Relaxed structures: BaTiS3

Superlattices of BaTiS3 and PbTiS3 were built with (001) interfaces. Each has n planes of Ba and then n of Pb, and n was varied. Each stands free: its atoms and lattice relaxed, so the two kinds of layer share one in-plane lattice. The two pure crystals are given unstrained, in the same structure.

PbTiS3 (Pm-3m), unstable to distortion according to a learned potential, relaxed in HSE06:
{"group": "Pm-3m", "cell": {"a": 4.739}, "sites": [["Pb", "1a", 0, 0, 0], ["S", "3c", 0, 0.5, 0.5], ["Ti", "1b", 0.5, 0.5, 0.5]]}
